Zr4PdZn (P4/mmm)

This crystal was built from Zr4PdCu (P4/mmm) by replacing Cu by Zn.

We optimised the atoms and lattice with plane-wave r2SCAN, keeping the symmetry. For comparison we relaxed it with the hybrid HSE06.

Computing times, on virtual CPUs of a shared AMD EPYC server
Method | k-points | One run
r2SCAN | 12×12×4 | 59 s on 1 CPU
r2SCAN+D3(BJ) | 12×12×4 | 41 s on 1 CPU
HSE06 | 10×10×3 | 47 s on 4 CPUs
HISS | 10×10×3 | 45 s on 4 CPUs
One run is the wall time to compute the 6-atom cell from scratch, at fixed geometry with those k-points, plus any analysis of its bands, orbitals and charges, which differs between methods.

The plasma energy is the unscreened one, from the bands' slopes on the Fermi surface, which was sampled on a fine grid of its own, and not on the k-mesh. It is not the plasmon's energy, which is shifted by transitions between bands. Among metals that have been measured, Drude fits to optical data mostly come within 10% of such values for simple and noble metals. They are up to about 40% lower for transition metals and their compounds, and lower still for strongly correlated ones. The mean over directions is a root mean square. The product ρλ of resistivity and mean free path follows from the Fermi surface alone, which was sampled on a fine grid of its own, and not on the k-mesh. It assumes one mean free path λ for all electrons, and gives neither ρ nor λ by itself. The smaller it is, the less resistivity a thin film's or wire's surfaces add. As a guide to real films it is rough: among metals that have been measured, fits to resistivity against thickness match it for some, and are larger for most, at times tenfold. The mean over directions is a harmonic one, and can be far from the value in any one direction: here the values in the basal plane and along c differ by a factor of up to 1.6. HSE06 tends to make a metal's bands too wide and its moments too large, so a GGA is often nearer to measurement.

data_Zr4PdZn
_symmetry_space_group_name_H-M 'P4/mmm'
_symmetry_Int_Tables_number 123
_cell_length_a 3.317
_cell_length_b 3.317
_cell_length_c 10.979
_cell_angle_alpha 90
_cell_angle_beta 90
_cell_angle_gamma 90
loop_
_atom_site_label
_atom_site_fract_x
_atom_site_fract_y
_atom_site_fract_z
Zn1 0.5 0.5 0.5
Zr1 0 0 0.3438
Zr2 0.5 0.5 0.1565
Pd1 0 0 0

Property | Method and value
Formation energy (eV/atom) | r2SCAN gives −0.370, HSE06 gives −0.397
Volume per atom (Å³) | r2SCAN gives 20.13, HSE06 gives 20.22
Drude plasma energy (mean over directions), in eV | r2SCAN gives 3.66
Resistivity times mean free path, ρλ (mean over directions), in 10⁻¹⁶ Ω m² | r2SCAN gives 15.3

It has no band gap in r2SCAN, and the states at the Fermi level are mainly Zr d. It has none in HSE06 or HISS either.

At 0 K, PBEsol in a DFT program finds no imaginary vibration in a supercell of 192 atoms.